Relaxed structures: Zn3Al2SnO8

One point defect at a time was put into Zn3Al2SnO8: O vacancy (site 8 of 8); H interstitial. The perfect cell has 28 atoms. Its lattice was held, and the atoms relaxed.

A neutral O vacancy (site 8 of 8) in Zn3Al2SnO8 (Cm), 28-atom cell, relaxed in r2SCAN:
27
Lattice="0.613 3.1866 -5.4681 -0.613 3.1866 5.4681 8.5777 -1.5933 0.0286" pbc="T T T"
O 1.63 3.224 -3.429
Al 3.545 3.189 -3.284
O 5.393 3.224 -3.111
Sn 0.476 1.592 -2.728
O 3.405 1.594 -2.406
Zn 5.871 1.584 -2.104
O 7.847 1.577 -1.999
O 1.103 4.777 -0.86
O 1.294 1.599 -0.834
Al 3.164 1.598 -0.577
Al 2.827 4.779 -0.59
O 5.037 1.592 -0.314
Zn 0.022 0.018 -0.017
Zn 0.016 3.177 -0.01
O 3.072 -0.065 0.323
O 3.075 3.254 0.321
Zn 5.589 -0.212 0.491
Zn 5.636 3.369 0.524
O 7.569 0.007 0.845
O 7.604 3.188 0.909
O 1.026 3.153 2.032
Al 2.931 3.185 2.18
O 4.77 3.141 2.357
Sn -0.248 1.602 2.69
O 2.816 1.592 3.179
O 7.245 1.618 3.466
Zn 5.204 1.595 3.633

A neutral O vacancy (site 8 of 8) in Zn3Al2SnO8 (Cm), 28-atom cell, relaxed in PBEsol:
27
Lattice="0.6188 3.1949 -5.4754 -0.6188 3.1949 5.4754 8.5801 -1.5975 0.0197" pbc="T T T"
O 1.633 3.234 -3.444
Al 3.55 3.197 -3.292
O 5.404 3.232 -3.116
Sn 0.477 1.597 -2.733
O 3.402 1.598 -2.415
Zn 5.875 1.588 -2.111
O 7.848 1.581 -2.001
O 1.102 4.79 -0.855
O 1.29 1.604 -0.828
Al 3.166 1.602 -0.581
Al 2.838 4.792 -0.594
O 5.044 1.597 -0.319
Zn 0.021 0.018 -0.017
Zn 0.018 3.185 -0.009
O 3.08 -0.062 0.32
O 3.083 3.261 0.318
Zn 5.587 -0.211 0.488
Zn 5.634 3.376 0.521
O 7.565 0.004 0.828
O 7.601 3.199 0.892
O 1.021 3.16 2.022
Al 2.93 3.194 2.179
O 4.776 3.149 2.359
Sn -0.255 1.605 2.693
O 2.817 1.597 3.175
O 7.237 1.622 3.471
Zn 5.2 1.599 3.635

A neutral H interstitial in Zn3Al2SnO8 (Cm), 28-atom cell, relaxed in r2SCAN:
29
Lattice="0.613 3.1866 -5.4681 -0.613 3.1866 5.4681 8.5777 -1.5933 0.0286" pbc="T T T"
Zn 0.757 3.138 -5.42
O 1.55 3.149 -3.45
Al 3.441 3.169 -3.269
O 5.304 3.171 -3.031
Sn 0.4 1.578 -2.687
Sn 0.345 4.762 -2.66
O 3.337 1.573 -2.375
Zn 5.836 1.568 -2.065
O 7.786 1.478 -1.828
O 1.246 1.58 -0.796
O 1.26 4.811 -0.811
Al 3.109 4.763 -0.553
Al 3.093 1.585 -0.543
H 7.381 0.327 -0.409
O 4.962 1.6 -0.317
O 4.965 4.721 -0.33
Zn 0.369 3.262 0.088
O 3.021 -0.015 0.381
O 2.949 3.178 0.369
O 7.404 -0.036 0.51
Zn 5.668 3.159 0.648
Zn 5.434 -0.035 0.665
O 7.584 3.159 0.911
O 0.941 3.182 2.043
Al 2.854 3.172 2.189
O 4.704 3.172 2.374
O 2.719 1.58 3.08
Zn 5.238 1.595 3.403
O 7.182 1.635 3.561

A neutral H interstitial in Zn3Al2SnO8 (Cm), 28-atom cell, relaxed in PBEsol:
29
Lattice="0.6188 3.1949 -5.4754 -0.6188 3.1949 5.4754 8.5801 -1.5975 0.0197" pbc="T T T"
O 1.548 3.156 -3.467
Al 3.445 3.173 -3.279
O 5.313 3.171 -3.036
Sn 0.393 1.581 -2.691
Sn 0.337 4.773 -2.689
O 3.331 1.574 -2.383
Zn 5.841 1.567 -2.067
O 7.786 1.476 -1.803
O 1.237 1.584 -0.788
O 1.263 4.844 -0.826
Al 3.113 4.779 -0.565
Al 3.093 1.587 -0.548
H 7.413 0.397 -0.358
O 4.967 1.602 -0.318
O 4.97 4.725 -0.339
Zn 0.123 6.336 0.036
Zn 0.418 3.292 0.075
O 3.027 -0.017 0.375
O 2.942 3.19 0.359
O 7.396 -0.067 0.538
Zn 5.673 3.165 0.642
Zn 5.426 -0.044 0.658
O 7.587 3.16 0.891
O 0.935 3.185 2.034
Al 2.852 3.18 2.185
O 4.707 3.182 2.369
O 2.718 1.582 3.072
Zn 5.231 1.598 3.397
O 7.173 1.627 3.549
